Computed properties of CdZrSb2 (R3m)

CdZrSb2 was built from CdTiSb2 (R3m; itself made from AlSb by substitution) by replacing Ti by Zr.

Method
Structure relaxed by PBEsol in the program VASP.

Computing times, on virtual CPUs of a shared server
Method | k-points | One run
PBEsol (VASP) | 10×10×10 | 2.9 min on 1 CPU
r2SCAN+rVV10 (VASP) | 10×10×10 | 3.2 min on 2 CPUs
One run is the wall time to compute the 4-atom cell from scratch, at fixed geometry with those k-points, plus any analysis of its bands, orbitals and charges, which differs between methods.

A machine-learned potential finds that this structure, once disturbed, distorts and gains at least 216 meV per atom.

Structure
Trigonal, R3m (No. 160, hexagonal axes), with a = 4.591 Å, c = 17.379 Å
Zr 3a (0, 0, 0.9408)
Cd 3a (0, 0, 0.5102)
Sb 3a (0, 0, 0.6723), 3a (0, 0, 0.1267)

Properties
Property | PBEsol
Formation energy (eV/atom) | −0.048
Volume per atom (Å³) | 26.44

It has no band gap in PBEsol. The machine-learned potential SevenNet-0 has no result, as it relaxes the crystal to another structure.